Relaxed structures: Cu3In2AlO6

Hydrostatic pressure was applied to Cu3In2AlO6. The atoms and the lattice relaxed at each pressure.

Cu3In2AlO6 (C2/m), relaxed in AM05 (SIESTA) (doubtful: the result may have an error that comes from the set-up or the analysis):
{"group": "C2/m", "cell": {"a": 11.643, "b": 3.145, "c": 9.443, "beta": 119.06}, "sites": [["Al", "2a", 0, 0, 0], ["Cu", "2c", 0, 0, 0.5], ["Cu", "4i", 0.1798, 0.5, 0.8633], ["In", "4i", 0.1615, 0.5, 0.3228], ["O", "4i", 0.0333, 0.5, 0.8924], ["O", "4i", 0.1405, 0, 0.466], ["O", "4i", 0.1772, 0, 0.1746]]}

Cu3In2AlO6 (C2/m), at 3 GPa, relaxed in PBE (VASP) (doubtful: the result may have an error that comes from the set-up or the analysis):
{"group": "C2/m", "cell": {"a": 11.679, "b": 3.149, "c": 9.457, "beta": 119.31}, "sites": [["Al", "2a", 0, 0, 0], ["Cu", "2c", 0, 0, 0.5], ["Cu", "4i", 0.1788, 0.5, 0.8612], ["In", "4i", 0.1618, 0.5, 0.323], ["O", "4i", 0.0329, 0.5, 0.8922], ["O", "4i", 0.1404, 0, 0.4655], ["O", "4i", 0.1767, 0, 0.1745]]}

Cu3In2AlO6 (C2/m), at 3 GPa, relaxed in AM05 (SIESTA) (doubtful: the result may have an error that comes from the set-up or the analysis):
{"group": "C2/m", "cell": {"a": 11.612, "b": 3.112, "c": 9.388, "beta": 119.38}, "sites": [["Al", "2a", 0, 0, 0], ["Cu", "2c", 0, 0, 0.5], ["Cu", "4i", 0.1785, 0.5, 0.8618], ["In", "4i", 0.1623, 0.5, 0.3229], ["O", "4i", 0.0331, 0.5, 0.8923], ["O", "4i", 0.14, 0, 0.4659], ["O", "4i", 0.1782, 0, 0.1743]]}

Cu3In2AlO6 (C2/m), at 6 GPa, relaxed in PBE (VASP) (doubtful: the result may have an error that comes from the set-up or the analysis):
{"group": "C2/m", "cell": {"a": 11.647, "b": 3.116, "c": 9.408, "beta": 119.58}, "sites": [["Al", "2a", 0, 0, 0], ["Cu", "2c", 0, 0, 0.5], ["Cu", "4i", 0.1778, 0.5, 0.8602], ["In", "4i", 0.1625, 0.5, 0.323], ["O", "4i", 0.0327, 0.5, 0.8922], ["O", "4i", 0.1399, 0, 0.4653], ["O", "4i", 0.1776, 0, 0.1743]]}

Cu3In2AlO6 (C2/m), at 6 GPa, relaxed in AM05 (SIESTA):
{"group": "C2/m", "cell": {"a": 11.586, "b": 3.082, "c": 9.341, "beta": 119.68}, "sites": [["Al", "2a", 0, 0, 0], ["Cu", "2c", 0, 0, 0.5], ["Cu", "4i", 0.1772, 0.5, 0.8603], ["In", "4i", 0.163, 0.5, 0.3229], ["O", "4i", 0.0328, 0.5, 0.8921], ["O", "4i", 0.1395, 0, 0.4657], ["O", "4i", 0.179, 0, 0.1739]]}

Cu3In2AlO6 (C2/m), at 12 GPa, relaxed in PBE (VASP):
{"group": "C2/m", "cell": {"a": 11.589, "b": 3.059, "c": 9.333, "beta": 120.19}, "sites": [["Al", "2a", 0, 0, 0], ["Cu", "2c", 0, 0, 0.5], ["Cu", "4i", 0.1757, 0.5, 0.8582], ["In", "4i", 0.1641, 0.5, 0.323], ["O", "4i", 0.0324, 0.5, 0.8923], ["O", "4i", 0.1386, 0, 0.4642], ["O", "4i", 0.1795, 0, 0.174]]}

Cu3In2AlO6 (C2/m), at 12 GPa, relaxed in AM05 (SIESTA):
{"group": "C2/m", "cell": {"a": 11.524, "b": 3.027, "c": 9.29, "beta": 120.47}, "sites": [["Al", "2a", 0, 0, 0], ["Cu", "2c", 0, 0, 0.5], ["Cu", "4i", 0.1748, 0.5, 0.8581], ["In", "4i", 0.1651, 0.5, 0.3229], ["O", "4i", 0.0326, 0.5, 0.8927], ["O", "4i", 0.1375, 0, 0.4632], ["O", "4i", 0.1813, 0, 0.1741]]}
